Relaxed structures: TaC

In TaC, a fraction x of the Ta atoms was replaced by Nb. Every composition used one cell of 8 atoms with 4 of these sites, and the atoms and the lattice relaxed.

Ta3NbC4 (Pm-3m), relaxed in r2SCAN:
{"group": "Pm-3m", "cell": {"a": 4.467}, "sites": [["C", "1b", 0.5, 0.5, 0.5], ["C", "3d", 0, 0, 0.5], ["Nb", "1a", 0, 0, 0], ["Ta", "3c", 0, 0.5, 0.5]]}
